Relaxed structures: TaNSe

Films of TaNSe with (001) faces were cut to different thicknesses. Each has the bulk's composition, and bare surfaces. The in-plane lattice was held at the bulk's, and all atoms relaxed.

TaNSe (P21/c), relaxed in PBEsol (VASP):
{"group": "P2_1/c", "cell": {"a": 5.337, "b": 5.76, "c": 5.646, "beta": 97.3}, "sites": [["N", "4e", 0.4268, 0.729, 0.9987], ["Se", "4e", 0.1107, 0.1293, 0.8056], ["Ta", "4e", 0.3794, 0.0076, 0.2296]]}

The (001) surface of TaNSe (P21/c), 5.6 Å film, relaxed in PBEsol (VASP):
12
Lattice="5.3384 0 0 0 5.7597 0 0 0 18.3777" pbc="T T F"
Se 4.853 0.195 5.72
Ta 2.778 0.001 6.899
N 2.179 1.525 7.822
N 1.627 4.502 7.876
Ta 2.401 3.043 9.07
Se 4.007 5.134 9.058
Ta 1.153 0.163 9.307
Se 4.886 2.254 9.319
N 1.928 1.622 10.502
N 1.376 4.404 10.556
Ta 0.776 2.881 11.479
Se 4.039 3.075 12.658

The (001) surface of TaNSe (P21/c), 8.4 Å film, relaxed in PBEsol (VASP):
18
Lattice="5.3384 0 0 0 5.7597 0 0 0 21.1802" pbc="T T F"
Se 4.901 0.351 5.82
Ta 2.737 0.039 6.865
N 2.22 1.504 7.903
N 1.69 4.43 7.871
Se 4.016 5.039 8.897
Ta 1.071 0.055 9.203
Ta 2.397 3.011 9.269
Se 4.97 2.208 9.356
N 1.965 1.382 10.612
N 1.233 4.377 10.569
Se 3.566 3.551 11.824
Ta 0.8 2.749 11.911
Ta 2.127 5.705 11.977
Se 4.52 0.72 12.283
N 1.507 1.329 13.309
N 0.977 4.256 13.277
Ta 0.46 5.721 14.315
Se 3.635 5.408 15.36

The (001) surface of TaNSe (P21/c), 11.2 Å film, relaxed in PBEsol (VASP):
24
Lattice="5.3384 0 0 0 5.7597 0 0 0 23.9826" pbc="T T F"
Se 4.911 0.336 5.833
Ta 2.749 0.017 6.877
N 2.248 1.495 7.909
N 1.697 4.428 7.899
Se 4.028 5.054 8.92
Ta 1.105 0.076 9.237
Se 4.991 2.215 9.329
Ta 2.409 3 9.263
N 1.246 4.411 10.611
N 1.958 1.366 10.658
Se 3.555 3.582 11.704
Ta 0.744 2.819 11.839
Ta 2.097 5.699 12.144
Se 4.624 0.703 12.279
N 0.882 4.245 13.324
N 1.594 1.531 13.371
Ta 0.432 0.12 14.72
Ta 1.736 2.956 14.745
Se 3.188 5.094 14.653
Se 4.151 2.175 15.063
N 1.144 1.548 16.083
N 0.592 4.375 16.073
Ta 0.091 2.897 17.106
Se 3.268 3.215 18.149
